Computed properties of InAl7N5P3 (Pm)

The starting structure is that of AlN (P6_3mc), with 1/8 of the Al replaced by In and 3/8 of the N replaced by P in one ordered arrangement.

How was it computed?
Structure relaxed by r2SCAN in our DFT code. Also run on that structure: G0W0@HSE06 (VASP). Relaxed separately: PBEsol (our DFT code).

Computing times, on virtual CPUs of a shared AMD EPYC server
Method | k-points | One run
r2SCAN (our DFT code) | 4×7×2 | 54 s on 1 CPU
r2SCAN (VASP) | 4×7×2 | not given
PBEsol (our DFT code) | 4×7×2 | 37 s on 1 CPU
r2SCAN+D3(BJ) (our DFT code) | 4×7×2 | 30 s on 1 CPU
TM (VASP) | 4×7×2 | not given
HSE06 (our DFT code) | 3×5×2 | 84 s on 1 CPU
HSEsol (our DFT code) | 3×5×2 | 84 s on 1 CPU
G0W0@HSE06 (VASP) | 2×4×1 | not given
evGW0@r2SCAN (VASP) | 2×4×1 | not given
One run is the wall time to compute the 16-atom cell from scratch, at fixed geometry with those k-points, plus any analysis of its bands, orbitals and charges, which differs between methods. Semilocal runs correct the energies, forces and stresses of HSE06 (our DFT code) and HSEsol (our DFT code) for a coarse k-mesh, and a single run's time leaves them out.

The G0W0@HSE06 gap is rough, as its basis and k-mesh aren't fully converged. The formation energy's elemental references include orthorhombic P.

Where are the atoms?
Monoclinic, Pm (No. 6), with a = 5.968 Å, b = 3.442 Å, c = 11.148 Å, β = 90.4°
N 1a (0.152, 0, 0.4457), 1b (0.372, 1/2, 0.1934), 1b (0.658, 1/2, 0.4493), 1b (0.683, 1/2, 0.9260), 1a (0.825, 0, 0.6870)
Al 1b (0.314, 1/2, 0.4827), 1a (0.126, 0, 0.7419), 1b (0.400, 1/2, 0.0198), 1b (0.640, 1/2, 0.2797), 1a (0.822, 0, 0.5040), 1b (0.696, 1/2, 0.7510), 1a (0.806, 0, 0.9771)
P 1a (0.186, 0, 0.9482), 1b (0.335, 1/2, 0.6831), 1a (0.800, 0, 0.1843)
In 1a (0.184, 0, 0.2468)

What does the calculation predict?
Property | r2SCAN | G0W0@HSE06 | PBEsol
Band gap (eV) | 0.55 | 1.64 | 0.14
Formation energy (eV/atom) | −0.823 | n/a | −0.702
Volume per atom (Å³) | 14.31 | n/a | 14.26
Bulk modulus (GPa) | n/a | n/a | 125

In r2SCAN the gap is direct; the valence edge is mainly P p. The self-consistent evGW0@r2SCAN in the program VASP gives a band gap of 1.55 eV.

What is known of its stability?
At 0 K, r2SCAN finds no imaginary vibration at the zone centre.